Mg3ZnF8 (Pmmm)

The starting structure is that of MgF2 (P4_2/mnm), with 1/4 of the Mg replaced by Zn in one ordered arrangement.

Method
We optimised the atoms and lattice with plane-wave PBEsol in VASP, keeping the symmetry. We then ran the hybrid HSE06@PBE (GPAW) and GLLB-SC (GPAW) on the result. For comparison we relaxed it with the machine-learned potential SevenNet-l3i5+D3(BJ).

Structure
data_Mg3ZnF8
_symmetry_space_group_name_H-M 'Pmmm'
_symmetry_Int_Tables_number 47
_cell_length_a 3.077
_cell_length_b 6.572
_cell_length_c 6.588
_cell_angle_alpha 90
_cell_angle_beta 90
_cell_angle_gamma 90
loop_
_atom_site_label
_atom_site_fract_x
_atom_site_fract_y
_atom_site_fract_z
F1 0 0 0.3037
F2 0.5 0.3035 0.5
F3 0 0.5 0.2011
F4 0.5 0.1927 0
Mg1 0.5 0 0.5
Mg2 0 0 0
Mg3 0 0.5 0.5
Zn1 0.5 0.5 0

Mg has 6 F at 1.97 to 2.01 Å; Zn has 6 F at 2.02 to 2.03 Å.

Properties
Property | Method and value
Band gap (eV) | PBEsol gives 5.30, HSE06@PBE gives 8.03, GLLB-SC gives 9.58
Formation energy (eV/atom) | PBEsol gives −3.250, SevenNet-l3i5+D3(BJ) gives −3.296
Volume per atom (Å³) | PBEsol gives 11.10, SevenNet-l3i5+D3(BJ) gives 11.30
Mean static permittivity | PBEsol gives 5.9
Bulk modulus (GPa) | PBEsol gives 104, SevenNet-l3i5+D3(BJ) gives 94
Harmonic-mean electron mass (m_e) | PBEsol gives 0.552, GLLB-SC gives 0.737
Mean electronic permittivity | PBEsol gives 2.12

In PBEsol the valence edge is mainly F p and Zn d; the conduction edge is mainly Zn s and F s.

Stability
At 0 K, PBEsol finds no imaginary vibration at the zone centre.

Computing times, on virtual CPUs of a shared server
Method | k-points | One run
PBEsol (VASP) | 9×4×4 | not given
GLLB-SC (GPAW) | 9×4×4 | 2.8 min on 2 CPUs
HSE06@PBE (GPAW) | 5×2×2 | 4.2 min on 2 CPUs
SevenNet-l3i5+D3(BJ) | n/a | under 1 s on 1 CPU
One run is the wall time to compute the 12-atom cell from scratch, at fixed geometry with those k-points, plus any analysis of its bands, orbitals and charges, which differs between methods.